Relaxed structures: Ga2Al2AsSb3

Biaxial strain was applied to Ga2Al2AsSb3 in the (0001) plane. Positive strain is tensile. The atoms and the rest of the lattice relaxed, so that the only stress is the imposed one.

Ga2Al2AsSb3 (R3m), relaxed in PBEsol (VASP):
{"group": "R3m", "cell": {"a": 4.271, "c": 41.777}, "sites": [["Al", "3a", 0, 0, 0.5011], ["Al", "3a", 0, 0, 0.9963], ["As", "3a", 0, 0, 0.9374], ["Ga", "3a", 0, 0, 0.2537], ["Ga", "3a", 0, 0, 0.7486], ["Sb", "3a", 0, 0, 0.1901], ["Sb", "3a", 0, 0, 0.4373], ["Sb", "3a", 0, 0, 0.6855]]}

Ga2Al2AsSb3 (R3m), -0.5% biaxial strain in the (0001) plane, relaxed in PBEsol (VASP):
{"group": "R3m", "cell": {"a": 4.249, "c": 41.891}, "sites": [["Al", "3a", 0, 0, 0.0038], ["Al", "3a", 0, 0, 0.499], ["As", "3a", 0, 0, 0.0626], ["Ga", "3a", 0, 0, 0.2515], ["Ga", "3a", 0, 0, 0.7464], ["Sb", "3a", 0, 0, 0.3144], ["Sb", "3a", 0, 0, 0.5627], ["Sb", "3a", 0, 0, 0.8097]]}

Ga2Al2AsSb3 (R3m), -1% biaxial strain in the (0001) plane, relaxed in PBEsol (VASP):
{"group": "R3m", "cell": {"a": 4.228, "c": 42.006}, "sites": [["Al", "3a", 0, 0, 0.0039], ["Al", "3a", 0, 0, 0.4991], ["As", "3a", 0, 0, 0.0625], ["Ga", "3a", 0, 0, 0.2516], ["Ga", "3a", 0, 0, 0.7465], ["Sb", "3a", 0, 0, 0.3143], ["Sb", "3a", 0, 0, 0.5626], ["Sb", "3a", 0, 0, 0.8096]]}

Ga2Al2AsSb3 (R3m), -1.5% biaxial strain in the (0001) plane, relaxed in PBEsol (VASP):
{"group": "R3m", "cell": {"a": 4.206, "c": 42.12}, "sites": [["Al", "3a", 0, 0, 0.5008], ["Al", "3a", 0, 0, 0.996], ["As", "3a", 0, 0, 0.9375], ["Ga", "3a", 0, 0, 0.2535], ["Ga", "3a", 0, 0, 0.7483], ["Sb", "3a", 0, 0, 0.1905], ["Sb", "3a", 0, 0, 0.4375], ["Sb", "3a", 0, 0, 0.6859]]}

Ga2Al2AsSb3 (R3m), -1.5% biaxial strain in the (0001) plane, other dimensions held, relaxed in PBEsol (VASP):
{"group": "R3m", "cell": {"a": 4.206, "c": 41.777}, "sites": [["Al", "3a", 0, 0, 0.5009], ["Al", "3a", 0, 0, 0.9961], ["As", "3a", 0, 0, 0.9374], ["Ga", "3a", 0, 0, 0.2536], ["Ga", "3a", 0, 0, 0.7484], ["Sb", "3a", 0, 0, 0.1904], ["Sb", "3a", 0, 0, 0.4374], ["Sb", "3a", 0, 0, 0.6858]]}
